Monoclinic V9Ga8Al4 from first principles

The starting structure is that of Fe3Ga4 (C2/m), with Fe replaced by V, and the Ga on one of its sites replaced by Al.

Method
VASP relaxed the atoms and the lattice in PBE, with PBE PAW potentials (Al, V_pv, Ga_d), a 520 eV cutoff, Gaussian smearing of 0.1 eV and 4×4×4 k-points along the computed cell's own vectors. The spins are collinear and spin–orbit coupling is left out, so no moment has an orbital part. An atom's moment is the part within a sphere round it, so the atoms' moments needn't add up to the cell's.

Computing times, on virtual CPUs of a shared Intel Xeon server
Method | k-points | Work | Runs | Total CPU time
PBE (VASP) | 4×4×4 | 1 cell of 21 atoms, relaxed | 5 | 6.3 h
A total includes any relaxation, mostly from another method's geometry, and further runs for band edges, spin states, other properties or references, whose cells and meshes can differ.

The PBE formation energy is against the pure elements, each relaxed by the same method, and has no fitted corrections. In a test on known compounds, such values lay typically 0.05 eV per atom from measured enthalpies, and over 0.18 in one case of ten. It doesn't show whether the crystal is stable against other compounds.

Structure
The crystal is monoclinic, C2/m (No. 12), with a = 10.374 Å, b = 8.072 Å, c = 8.063 Å, β = 104.9°. These and the sites are of the conventional cell, and the computed one has 21 atoms.

Element | Site | Position | Spin moment in PBE (μB)
Al | 8j | 0.1459, 0.2979, 0.5518 | 0.00
V | 2a | 0, 0, 0 | 0.00
V | 4i | 0.5011, 0, 0.3318 | 0.00
V | 4i | 0.2387, 0, 0.6561 | 0.00
V | 8j | 0.3576, 0.3134, 0.1430 | 0.00
Ga | 4i | 0.2876, 0, 0.0933 | 0.00
Ga | 4i | 0.0470, 0, 0.3538 | 0.00
Ga | 8j | 0.1037, 0.2873, 0.1575 | 0.00

Results
Property | Method and value
Net spin moment of the 21-atom cell | PBE gives 0.00 μB
Formation energy | PBE gives −0.171 eV/atom
Volume | PBE gives 15.54 Å³ per atom

In PBE the state given has no atom with a moment of 0.1 μB or more, and no gap or one of under 0.1 eV. Its spins started with sizes of 2.5 μB on V. The crystal was first relaxed from a start with parallel spins, and two other patterns of signs were then tried at that geometry. Both ended with much the same moments as the first. An order that wasn't tried may lie lower. The relaxation kept the symmetry of the atoms and their starting spins. Any distortions of under 0.02 Å were then averaged out.